Relaxed structures: Pb2SbVO6

Biaxial strain was applied to Pb2SbVO6 in the (100) plane. Positive strain is tensile. Indices refer to the conventional cell of the ordered crystal (Amm2). The atoms and the rest of the lattice relaxed, so that the only stress is the imposed one.

Pb2SbVO6 (Amm2), +0.75% biaxial strain in the (100) plane, relaxed in PBE:
{"group": "Amm2", "cell": {"a": 7.635, "b": 6.283, "c": 8.186}, "sites": [["O", "4c", 0.1971, 0, 0.5737], ["O", "4d", 0, 0.2219, 0.3414], ["O", "4e", 0.5, 0.2414, 0.347], ["Pb", "4c", 0.2518, 0, 0.8647], ["Sb", "2b", 0.5, 0, 0.5003], ["V", "2a", 0, 0, 0.46]]}

Pb2SbVO6 (Amm2), +1.5% biaxial strain in the (100) plane, relaxed in PBE:
{"group": "Amm2", "cell": {"a": 7.613, "b": 6.33, "c": 8.246}, "sites": [["O", "4c", 0.1968, 0, 0.5732], ["O", "4d", 0, 0.2209, 0.3422], ["O", "4e", 0.5, 0.2409, 0.3494], ["Pb", "4c", 0.2517, 0, 0.8622], ["Sb", "2b", 0.5, 0, 0.5005], ["V", "2a", 0, 0, 0.4594]]}

Pb2SbVO6 (Amm2), +2.25% biaxial strain in the (100) plane, relaxed in PBE (doubtful):
{"group": "Amm2", "cell": {"a": 7.59, "b": 6.377, "c": 8.307}, "sites": [["O", "4c", 0.1965, 0, 0.5727], ["O", "4d", 0, 0.22, 0.343], ["O", "4e", 0.5, 0.2404, 0.3518], ["Pb", "4c", 0.2517, 0, 0.8598], ["Sb", "2b", 0.5, 0, 0.5006], ["V", "2a", 0, 0, 0.4587]]}

Pb2SbVO6 (Amm2), +2.25% biaxial strain in the (100) plane, other dimensions held, relaxed in PBE:
{"group": "Amm2", "cell": {"a": 7.658, "b": 6.377, "c": 8.307}, "sites": [["O", "4c", 0.1961, 0, 0.573], ["O", "4d", 0, 0.2202, 0.3446], ["O", "4e", 0.5, 0.2409, 0.3511], ["Pb", "4c", 0.2517, 0, 0.8585], ["Sb", "2b", 0.5, 0, 0.4992], ["V", "2a", 0, 0, 0.4602]]}
